Tetragonal TiGa8 from first principles

The starting structure is that of TiPt8 (I4/mmm), with Pt replaced by Ga.

We optimised the atoms and lattice with plane-wave PBE in GPAW, keeping the symmetry. For comparison we relaxed it with the machine-learned potential PET-OMAD-S.

Computing times, on virtual CPUs of a shared server
Method | k-points | One run
PBE (GPAW) | 8×8×8 | 3.1 min on 2 CPUs
r2SCAN (GPAW) | 8×8×8 | 5.8 min on 4 CPUs
PET-OMAD-S | n/a | under 1 s on 1 CPU
One run is the wall time to compute the 9-atom cell from scratch, at fixed geometry with those k-points, plus any analysis of its bands, orbitals and charges, which differs between methods.

A machine-learned potential finds that this structure, once disturbed, distorts and gains at least 87 meV per atom. The density of states is a broadened average over interpolated bands, and can be 20% or more from the value at the Fermi level itself.

Property | Method and value
Formation energy (eV/atom) | PBE gives −0.042, PET-OMAD-S gives −0.075
Volume per atom (Å³) | PBE gives 17.63, PET-OMAD-S gives 16.55
Density of states at E_F (states/eV per atom) | PBE gives 0.66

It has no band gap in PBE, and the states at the Fermi level are mainly Ti d and Ga p.

At 0 K, PET-OMAD-S finds it unstable against strain.

data_TiGa8
_symmetry_space_group_name_H-M 'I4/mmm'
_symmetry_Int_Tables_number 139
_cell_length_a 9.003
_cell_length_b 9.003
_cell_length_c 3.916
_cell_angle_alpha 90
_cell_angle_beta 90
_cell_angle_gamma 90
loop_
_atom_site_label
_atom_site_fract_x
_atom_site_fract_y
_atom_site_fract_z
Ti1 0 0 0
Ga1 0.3382 0.3382 0
Ga2 0 0.328 0